Relaxed structures from a DFT study of Y on Ga's site in GaAs (F-43m); neutral

They can include metastable forms, forms that only their symmetry keeps from distorting, and reference structures, such as a clean host or a free molecule. Many lattices were held, and may come from another functional.

A supercell with the defect (32 As, 31 Ga and 1 Y atoms), relaxed in r2SCAN:
64
Lattice="0 11.3437 0 -11.3437 0 0 0 0 11.3437" pbc="T T T"
Ga -8.459 2.871 0.01
Ga -11.342 5.66 0.002
Ga -5.67 5.662 0.001
Ga -2.88 8.45 0.009
Y -11.341 11.334 0.002
Ga -5.67 11.332 0.002
As -4.251 1.406 1.42
As -1.416 4.241 1.42
As -7.061 4.269 1.426
As -9.924 7.078 1.42
As -4.278 7.053 1.426
As -7.088 9.914 1.42
As -9.778 1.551 1.565
As -1.56 9.77 1.564
Ga -5.666 2.825 2.838
Ga -8.506 5.664 2.838
Ga -2.834 5.657 2.837
Ga -5.673 8.497 2.838
Ga -11.334 2.871 2.884
Ga -0.006 8.45 2.883
Ga -8.46 11.34 2.884
Ga -2.88 11.324 2.883
As -7.062 1.414 4.281
As -1.416 1.406 4.255
As -4.252 4.243 4.255
As -9.917 4.269 4.282
As -7.088 7.079 4.256
As -1.423 7.053 4.281
As -9.924 9.914 4.255
As -4.278 9.908 4.281
Ga -8.506 2.825 5.677
Ga -2.834 2.825 5.67
Ga -11.342 5.662 5.674
Ga -5.67 5.661 5.674
Ga -8.506 8.497 5.67
Ga -2.835 8.497 5.677
Ga -11.342 11.332 5.674
Ga -5.67 11.333 5.673
As -9.924 1.406 7.092
As -4.278 1.414 7.066
As -7.088 4.243 7.092
As -1.423 4.268 7.065
As -9.917 7.053 7.066
As -4.252 7.079 7.092
As -7.062 9.908 7.066
As -1.416 9.914 7.092
Ga -5.674 2.825 8.51
Ga -0.006 2.87 8.463
Ga -8.506 5.657 8.509
Ga -2.834 5.664 8.509
Ga -11.335 8.45 8.464
Ga -5.667 8.497 8.509
Ga -8.46 11.324 8.464
Ga -2.881 11.34 8.463
As -1.561 1.551 9.782
As -9.78 9.77 9.784
As -7.088 1.406 9.927
As -9.924 4.241 9.928
As -4.278 4.268 9.921
As -7.063 7.053 9.92
As -1.416 7.078 9.927
As -4.252 9.914 9.927
Ga -2.88 2.87 11.337
Ga -8.46 8.45 11.338

A supercell with the defect (108 As, 107 Ga and 1 Y atoms), relaxed in r2SCAN:
216
Lattice="0 17.0155 0 -17.0155 0 0 0 0 17.0155" pbc="T T T"
Ga -11.341 0 0
Ga -5.674 0 0
Y 0 0 0
Ga -8.508 2.839 0
Ga -14.125 2.89 0.009
Ga -5.696 5.697 0.002
Ga 0 5.674 0
Ga -14.177 8.508 0
Ga -8.508 8.508 0
Ga -2.839 8.508 0
Ga -11.319 11.319 0.002
Ga 0 11.341 0
Ga -2.89 14.126 0.009
Ga -8.508 14.177 0
As -9.924 1.418 1.419
As -4.256 1.419 1.419
As -12.721 4.295 1.424
As -7.093 4.257 1.42
As -1.419 4.256 1.419
As -15.597 7.091 1.419
As -9.915 7.101 1.424
As -4.257 7.093 1.42
As -12.758 9.923 1.42
As -7.101 9.914 1.424
As -1.419 9.924 1.419
As -4.295 12.72 1.424
As -15.597 12.759 1.419
As -9.923 12.758 1.42
As -12.76 15.596 1.419
As -7.092 15.597 1.419
As -15.447 1.568 1.568
As -1.568 15.447 1.568
Ga -8.508 0 2.839
Ga -11.335 2.84 2.839
Ga -5.674 2.837 2.837
Ga -14.176 5.681 2.839
Ga -8.506 5.674 2.839
Ga -2.837 5.674 2.837
Ga -11.342 8.509 2.839
Ga -5.673 8.507 2.839
Ga 0 8.508 2.839
Ga -14.179 11.341 2.837
Ga -8.509 11.342 2.839
Ga -2.839 11.335 2.839
Ga -11.341 14.179 2.837
Ga -5.68 14.176 2.839
Ga -14.125 0.01 2.89
Ga -17.006 2.89 2.89
Ga -0.009 14.126 2.89
Ga -2.89 17.006 2.89
As -12.721 1.423 4.295
As -7.093 1.42 4.257
As -1.419 1.419 4.256
As -15.592 4.295 4.295
As -9.922 4.258 4.258
As -4.254 4.254 4.254
As -12.757 7.093 4.258
As -7.09 7.089 4.257
As -1.42 7.093 4.257
As -15.596 9.923 4.257
As -9.926 9.926 4.257
As -4.258 9.922 4.258
As -1.424 12.72 4.295
As -12.762 12.761 4.254
As -7.094 12.757 4.258
As -15.597 15.596 4.256
As -9.923 15.595 4.257
As -4.295 15.592 4.295
Ga -5.696 0.002 5.696
Ga 0 0 5.674
Ga -14.176 2.84 5.68
Ga -8.506 2.84 5.673
Ga -2.837 2.837 5.674
Ga -11.342 5.674 5.674
Ga -5.672 5.672 5.672
Ga -0.002 5.697 5.696
Ga -14.176 8.509 5.673
Ga -8.508 8.508 5.673
Ga -2.84 8.507 5.673
Ga -17.013 11.319 5.696
Ga -11.343 11.344 5.672
Ga -5.674 11.342 5.674
Ga -14.179 14.179 5.674
Ga -8.509 14.176 5.673
Ga -2.839 14.176 5.68
Ga -11.319 17.013 5.696
As -15.597 1.418 7.092
As -9.915 1.423 7.101
As -4.257 1.42 7.093
As -12.757 4.258 7.094
As -7.09 4.257 7.09
As -1.42 4.257 7.093
As -15.592 7.101 7.101
As -9.925 7.091 7.091
As -4.257 7.089 7.09
As -12.759 9.926 7.09
As -7.091 9.925 7.091
As -1.424 9.914 7.101
As -15.596 12.758 7.093
As -9.926 12.758 7.09
As -4.258 12.757 7.094
As -12.758 15.595 7.093
As -7.101 15.592 7.101
As -1.419 15.597 7.092
Ga -14.177 0 8.508
Ga -8.508 0 8.508
Ga -2.839 0 8.508
Ga -11.342 2.84 8.509
Ga -5.673 2.84 8.506
Ga 0 2.839 8.508
Ga -14.176 5.674 8.509
Ga -8.508 5.673 8.508
Ga -2.84 5.674 8.506
Ga -11.342 8.508 8.508
Ga -5.673 8.508 8.508
Ga 0 8.508 8.508
Ga -14.176 11.342 8.506
Ga -8.508 11.342 8.508
Ga -2.84 11.342 8.509
Ga -11.342 14.176 8.506
Ga -5.673 14.176 8.509
Ga 0 14.177 8.508
As -12.758 1.42 9.923
As -7.101 1.423 9.915
As -1.419 1.418 9.924
As -15.596 4.257 9.923
As -9.926 4.257 9.926
As -4.258 4.258 9.922
As -12.759 7.089 9.926
As -7.091 7.091 9.925
As -1.424 7.101 9.915
As -15.592 9.914 9.915
As -9.925 9.925 9.925
As -4.257 9.926 9.926
As -12.757 12.757 9.922
As -7.09 12.758 9.926
As -1.42 12.758 9.923
As -15.597 15.597 9.924
As -9.915 15.592 9.915
As -4.257 15.595 9.923
Ga -11.319 0.002 11.319
Ga 0 0 11.341
Ga -14.179 2.837 11.341
Ga -8.509 2.84 11.342
Ga -2.839 2.84 11.335
Ga -17.013 5.697 11.319
Ga -11.343 5.672 11.343
Ga -5.674 5.674 11.342
Ga -14.176 8.507 11.342
Ga -8.508 8.508 11.342
Ga -2.84 8.509 11.342
Ga -11.342 11.342 11.342
Ga -5.672 11.344 11.343
Ga -0.002 11.319 11.319
Ga -14.176 14.176 11.335
Ga -8.506 14.176 11.342
Ga -2.837 14.179 11.341
Ga -5.696 17.013 11.319
As -4.295 1.423 12.721
As -1.424 4.295 12.721
As -15.592 12.72 12.721
As -12.721 15.592 12.721
As -15.597 1.419 12.76
As -9.923 1.42 12.758
As -12.762 4.254 12.762
As -7.094 4.258 12.757
As -15.596 7.093 12.758
As -9.926 7.089 12.759
As -4.258 7.093 12.757
As -12.757 9.922 12.757
As -7.09 9.926 12.759
As -1.42 9.923 12.758
As -9.922 12.757 12.757
As -4.254 12.761 12.762
As -7.093 15.595 12.758
As -1.419 15.596 12.76
Ga -2.89 0.01 14.125
Ga -0.009 2.89 14.125
Ga -17.006 14.126 14.125
Ga -14.125 17.006 14.125
Ga -8.508 0 14.177
Ga -11.341 2.837 14.179
Ga -5.68 2.84 14.176
Ga -14.179 5.674 14.179
Ga -8.509 5.674 14.176
Ga -2.839 5.681 14.176
Ga -11.342 8.507 14.176
Ga -5.673 8.509 14.176
Ga 0 8.508 14.177
Ga -14.176 11.335 14.176
Ga -8.506 11.342 14.176
Ga -2.837 11.341 14.179
Ga -11.335 14.176 14.176
Ga -5.674 14.179 14.179
As -1.568 1.568 15.447
As -15.447 15.447 15.447
As -12.76 1.419 15.597
As -7.092 1.418 15.597
As -15.597 4.256 15.597
As -9.923 4.257 15.596
As -4.295 4.295 15.592
As -12.758 7.093 15.596
As -7.101 7.101 15.592
As -1.419 7.091 15.597
As -15.597 9.924 15.597
As -9.915 9.914 15.592
As -4.257 9.923 15.596
As -12.721 12.72 15.592
As -7.093 12.758 15.596
As -1.419 12.759 15.597
As -9.924 15.597 15.597
As -4.256 15.596 15.597
Ga -2.89 2.89 17.006
Ga -11.319 5.697 17.013
Ga -5.696 11.319 17.013
Ga -14.125 14.126 17.006

A supercell with the defect (32 As, 31 Ga and 1 Y atoms), relaxed in HSE06 with r2SCAN's correction to the forces for the k-mesh:
64
Lattice="0 11.3332 0 -11.3332 0 0 0 0 11.3332" pbc="T T T"
Ga -5.667 -0.001 0
Ga -8.454 2.879 0.007
Ga -5.667 5.667 0
Ga 0 5.665 0.001
Ga -2.879 8.453 0.006
Y -0.002 11.331 0.003
As -4.249 1.416 1.416
As -1.417 4.249 1.417
As -7.057 4.275 1.423
As -9.916 7.082 1.416
As -4.275 7.058 1.423
As -7.083 9.916 1.417
As -9.77 1.562 1.561
As -1.562 9.77 1.562
Ga -5.663 2.833 2.834
Ga -8.499 5.669 2.834
Ga -2.834 5.663 2.833
Ga -5.67 8.499 2.834
Ga -8.454 0.006 2.88
Ga -11.326 2.878 2.88
Ga -0.006 8.453 2.88
Ga -2.879 11.326 2.88
As -1.416 1.416 4.25
As -4.249 4.25 4.249
As -7.083 7.084 4.25
As -9.916 9.916 4.25
As -7.058 1.424 4.275
As -9.909 4.276 4.275
As -1.423 7.058 4.275
As -4.275 9.911 4.275
Ga -5.667 0 5.667
Ga -0.001 -0.001 5.667
Ga -8.5 2.833 5.67
Ga -2.834 2.833 5.663
Ga -5.667 5.666 5.667
Ga -0.001 5.667 5.667
Ga -8.5 8.499 5.664
Ga -2.834 8.499 5.67
As -9.916 1.416 7.083
As -4.275 1.424 7.057
As -7.083 4.25 7.083
As -1.423 4.275 7.058
As -9.909 7.059 7.058
As -4.249 7.083 7.083
As -7.058 9.91 7.058
As -1.417 9.916 7.083
Ga -2.88 0.006 8.454
Ga -5.67 2.833 8.5
Ga -0.007 2.878 8.454
Ga -8.5 5.663 8.5
Ga -2.834 5.669 8.5
Ga -11.327 8.453 8.455
Ga -5.664 8.499 8.5
Ga -8.454 11.326 8.455
As -1.56 1.561 9.771
As -9.772 9.773 9.772
As -7.083 1.417 9.916
As -9.916 4.249 9.916
As -4.275 4.276 9.91
As -7.058 7.059 9.909
As -1.416 7.083 9.916
As -4.249 9.916 9.916
Ga -2.879 2.878 11.326
Ga -8.455 8.453 11.327

A supercell with the defect (32 As, 31 Ga and 1 Y atoms), relaxed in PBEsol with r2SCAN's correction to the forces for the k-mesh:
64
Lattice="0 11.3667 0 -11.3667 0 0 0 0 11.3667" pbc="T T T"
Ga -5.684 0 0
Y 0 0 0
Ga -8.481 2.886 0.006
Ga -5.684 5.683 0
Ga 0 5.683 0
Ga -2.886 8.48 0.006
As -4.262 1.421 1.42
As -7.079 4.287 1.428
As -1.42 4.262 1.42
As -9.946 7.105 1.42
As -4.287 7.08 1.428
As -7.104 9.946 1.42
As -9.808 1.559 1.558
As -1.558 9.809 1.558
Ga -5.68 2.841 2.842
Ga -8.526 5.686 2.842
Ga -2.842 5.679 2.842
Ga -5.687 8.525 2.842
Ga -8.481 0.005 2.886
Ga -11.361 2.886 2.886
Ga -0.006 8.48 2.886
Ga -2.886 11.361 2.886
As -7.079 1.428 4.287
As -1.42 1.421 4.262
As -9.938 4.287 4.287
As -4.262 4.263 4.262
As -7.104 7.105 4.262
As -1.428 7.08 4.287
As -9.946 9.946 4.262
As -4.287 9.939 4.287
Ga -5.684 0 5.684
Ga 0 0 5.684
Ga -8.526 2.841 5.687
Ga -2.842 2.841 5.68
Ga -5.684 5.683 5.684
Ga 0 5.683 5.684
Ga -8.526 8.525 5.68
Ga -2.842 8.525 5.687
As -9.946 1.421 7.104
As -4.287 1.428 7.079
As -7.104 4.263 7.104
As -1.428 4.287 7.079
As -9.938 7.08 7.079
As -4.262 7.105 7.104
As -7.079 9.939 7.079
As -1.42 9.946 7.104
Ga -2.886 0.005 8.481
Ga -5.687 2.841 8.526
Ga -0.006 2.886 8.481
Ga -8.526 5.679 8.526
Ga -2.842 5.686 8.526
Ga -11.361 8.48 8.481
Ga -5.68 8.525 8.526
Ga -8.481 11.361 8.481
As -1.558 1.559 9.808
As -9.808 9.809 9.808
As -7.104 1.421 9.946
As -9.946 4.262 9.946
As -4.287 4.287 9.938
As -7.079 7.08 9.938
As -1.42 7.105 9.946
As -4.262 9.946 9.946
Ga -2.886 2.886 11.361
Ga -8.481 8.48 11.361
